Relaxed structures: Ti2NbVSi4

In Ti2NbVSi4, every V atom was replaced by Co, Mo or Hf. Each began in the structure of Ti2NbVSi4, and the atoms and the lattice relaxed within its symmetry.

Ti2NbVSi4 (Pmmm), relaxed in vdW-DF2 (VASP):
{"group": "Pmmm", "cell": {"a": 3.582, "b": 4.622, "c": 7.531}, "sites": [["Nb", "1d", 0.5, 0, 0.5], ["Si", "2q", 0, 0, 0.2414], ["Si", "2t", 0.5, 0.5, 0.2431], ["Ti", "1b", 0.5, 0, 0], ["Ti", "1g", 0, 0.5, 0.5], ["V", "1e", 0, 0.5, 0]]}

Ti2NbCoSi4 (Pmmm), unstable to distortion according to a learned potential, relaxed in PBEsol (VASP):
{"group": "Pmmm", "cell": {"a": 3.577, "b": 4.198, "c": 7.233}, "sites": [["Co", "1e", 0, 0.5, 0], ["Nb", "1d", 0.5, 0, 0.5], ["Si", "2q", 0, 0, 0.2362], ["Si", "2t", 0.5, 0.5, 0.2279], ["Ti", "1b", 0.5, 0, 0], ["Ti", "1g", 0, 0.5, 0.5]]}

Ti2NbCoSi4 (Pmmm), unstable to distortion according to a learned potential, relaxed in vdW-DF2 (VASP) (doubtful: it relaxed to a cell whose proportions differ from the given one's by over 8%):
{"group": "Pmmm", "cell": {"a": 3.669, "b": 4.643, "c": 7.145}, "sites": [["Co", "1e", 0, 0.5, 0], ["Nb", "1d", 0.5, 0, 0.5], ["Si", "2q", 0, 0, 0.2391], ["Si", "2t", 0.5, 0.5, 0.2266], ["Ti", "1b", 0.5, 0, 0], ["Ti", "1g", 0, 0.5, 0.5]]}

Ti2NbCoSi4 (Pmmm), unstable to distortion according to a learned potential, relaxed in LDA (SIESTA):
{"group": "Pmmm", "cell": {"a": 3.559, "b": 4.161, "c": 7.192}, "sites": [["Co", "1e", 0, 0.5, 0], ["Nb", "1d", 0.5, 0, 0.5], ["Si", "2q", 0, 0, 0.2354], ["Si", "2t", 0.5, 0.5, 0.2273], ["Ti", "1b", 0.5, 0, 0], ["Ti", "1g", 0, 0.5, 0.5]]}

Ti2NbMoSi4 (Pmmm), unstable to distortion according to a learned potential, relaxed in PBEsol (VASP):
{"group": "Pmmm", "cell": {"a": 3.47, "b": 4.458, "c": 7.492}, "sites": [["Mo", "1e", 0, 0.5, 0], ["Nb", "1d", 0.5, 0, 0.5], ["Si", "2q", 0, 0, 0.2433], ["Si", "2t", 0.5, 0.5, 0.2506], ["Ti", "1b", 0.5, 0, 0], ["Ti", "1g", 0, 0.5, 0.5]]}

Ti2NbMoSi4 (Pmmm), unstable to distortion according to a learned potential, relaxed in vdW-DF2 (VASP):
{"group": "Pmmm", "cell": {"a": 3.575, "b": 4.73, "c": 7.558}, "sites": [["Mo", "1e", 0, 0.5, 0], ["Nb", "1d", 0.5, 0, 0.5], ["Si", "2q", 0, 0, 0.2425], ["Si", "2t", 0.5, 0.5, 0.252], ["Ti", "1b", 0.5, 0, 0], ["Ti", "1g", 0, 0.5, 0.5]]}

Ti2NbMoSi4 (Pmmm), unstable to distortion according to a learned potential, relaxed in LDA (SIESTA):
{"group": "Pmmm", "cell": {"a": 3.446, "b": 4.433, "c": 7.459}, "sites": [["Mo", "1e", 0, 0.5, 0], ["Nb", "1d", 0.5, 0, 0.5], ["Si", "2q", 0, 0, 0.2432], ["Si", "2t", 0.5, 0.5, 0.2507], ["Ti", "1b", 0.5, 0, 0], ["Ti", "1g", 0, 0.5, 0.5]]}

Ti2NbHfSi4 (Pmmm), unstable to distortion according to a learned potential, relaxed in r2SCAN (VASP):
{"group": "Pmmm", "cell": {"a": 3.647, "b": 4.495, "c": 7.588}, "sites": [["Hf", "1e", 0, 0.5, 0], ["Nb", "1d", 0.5, 0, 0.5], ["Si", "2q", 0, 0, 0.2496], ["Si", "2t", 0.5, 0.5, 0.2591], ["Ti", "1b", 0.5, 0, 0], ["Ti", "1g", 0, 0.5, 0.5]]}

Ti2NbHfSi4 (Pmmm), unstable to distortion according to a learned potential, relaxed in vdW-DF2 (VASP):
{"group": "Pmmm", "cell": {"a": 3.726, "b": 4.786, "c": 7.599}, "sites": [["Hf", "1e", 0, 0.5, 0], ["Nb", "1d", 0.5, 0, 0.5], ["Si", "2q", 0, 0, 0.248], ["Si", "2t", 0.5, 0.5, 0.2608], ["Ti", "1b", 0.5, 0, 0], ["Ti", "1g", 0, 0.5, 0.5]]}

Ti2NbHfSi4 (Pmmm), unstable to distortion according to a learned potential, relaxed in LDA (SIESTA):
{"group": "Pmmm", "cell": {"a": 3.595, "b": 4.387, "c": 7.559}, "sites": [["Hf", "1e", 0, 0.5, 0], ["Nb", "1d", 0.5, 0, 0.5], ["Si", "2q", 0, 0, 0.2494], ["Si", "2t", 0.5, 0.5, 0.2587], ["Ti", "1b", 0.5, 0, 0], ["Ti", "1g", 0, 0.5, 0.5]]}

Ti2NbHfSi4 (Pmmm), held on the lattice of Ti2NbVSi4, relaxed in r2SCAN (VASP):
{"group": "Pmmm", "cell": {"a": 3.516, "b": 4.381, "c": 7.467}, "sites": [["Hf", "1e", 0, 0.5, 0], ["Nb", "1d", 0.5, 0, 0.5], ["Si", "2q", 0, 0, 0.2491], ["Si", "2t", 0.5, 0.5, 0.2589], ["Ti", "1b", 0.5, 0, 0], ["Ti", "1g", 0, 0.5, 0.5]]}

Ti2NbHfSi4 (Pmmm), held on the lattice of Ti2NbVSi4, relaxed in PBEsol (VASP):
{"group": "Pmmm", "cell": {"a": 3.489, "b": 4.335, "c": 7.464}, "sites": [["Hf", "1e", 0, 0.5, 0], ["Nb", "1d", 0.5, 0, 0.5], ["Si", "2q", 0, 0, 0.249], ["Si", "2t", 0.5, 0.5, 0.2593], ["Ti", "1b", 0.5, 0, 0], ["Ti", "1g", 0, 0.5, 0.5]]}

Ti2NbHfSi4 (Pmmm), held on the lattice of Ti2NbVSi4, relaxed in vdW-DF2 (VASP):
{"group": "Pmmm", "cell": {"a": 3.582, "b": 4.622, "c": 7.531}, "sites": [["Hf", "1e", 0, 0.5, 0], ["Nb", "1d", 0.5, 0, 0.5], ["Si", "2q", 0, 0, 0.2475], ["Si", "2t", 0.5, 0.5, 0.2606], ["Ti", "1b", 0.5, 0, 0], ["Ti", "1g", 0, 0.5, 0.5]]}

Ti2NbHfSi4 (Pmmm), held on the lattice of Ti2NbVSi4, relaxed in LDA (SIESTA):
{"group": "Pmmm", "cell": {"a": 3.464, "b": 4.304, "c": 7.434}, "sites": [["Hf", "1e", 0, 0.5, 0], ["Nb", "1d", 0.5, 0, 0.5], ["Si", "2q", 0, 0, 0.2487], ["Si", "2t", 0.5, 0.5, 0.2586], ["Ti", "1b", 0.5, 0, 0], ["Ti", "1g", 0, 0.5, 0.5]]}
